Relaxed structures: CdS

In CdS, one Cd atom in 16 was replaced by Zn or In. All runs used one cell of 32 atoms, in which the atoms and the lattice relaxed.

Zn substituting for Cd in CdS (Fm-3m), 1 in 16, relaxed in PBEsol (VASP):
{"group": "Fmm2", "cell": {"a": 10.758, "b": 15.27, "c": 15.28}, "sites": [["Cd", "4a", 0, 0, 0.3134], ["Cd", "4a", 0, 0, 0.5628], ["Cd", "4a", 0, 0, 0.8155], ["Cd", "8c", 0, 0.2485, 0.0624], ["Cd", "8c", 0, 0.2496, 0.8133], ["Cd", "16e", 0.2481, 0.1246, 0.938], ["Cd", "16e", 0.2498, 0.1247, 0.6872], ["S", "8b", 0.25, 0.25, 0.0621], ["S", "8b", 0.25, 0.25, 0.3114], ["S", "8c", 0, 0.1214, 0.4413], ["S", "8c", 0, 0.1215, 0.6839], ["S", "8c", 0, 0.1254, 0.1883], ["S", "8c", 0, 0.1284, 0.9343], ["S", "8d", 0.22, 0, 0.0625], ["S", "8d", 0.2494, 0, 0.3125], ["Zn", "4a", 0, 0, 0.0783]]}

In substituting for Cd in CdS (Fm-3m), 1 in 16, relaxed in PBEsol (VASP):
{"group": "Im-3m", "cell": {"a": 10.823}, "sites": [["Cd", "6b", 0, 0, 0.5], ["Cd", "24h", 0, 0.2508, 0.2508], ["In", "2a", 0, 0, 0], ["S", "8c", 0.25, 0.25, 0.25], ["S", "12d", 0, 0.25, 0.5], ["S", "12e", 0, 0, 0.2469]]}
